Relaxed structures: Fe7Co

In Fe7Co, one Co atom in 4 was replaced by Mn, Ni or Pd. All runs used one cell of 32 atoms, in which the atoms and the lattice relaxed.

Pd substituting for Co in Fe7Co (Im-3m), 1 in 4, spin-polarized, relaxed in PBEsol (VASP):
{"group": "Fm-3m", "cell": {"a": 11.254}, "sites": [["Co", "4b", 0, 0, 0.5], ["Co", "8c", 0.25, 0.25, 0.25], ["Fe", "24d", 0, 0.25, 0.25], ["Fe", "24e", 0, 0, 0.2502], ["Fe", "32f", 0.1245, 0.1245, 0.3755], ["Fe", "32f", 0.1284, 0.1284, 0.1284], ["Pd", "4a", 0, 0, 0]]}
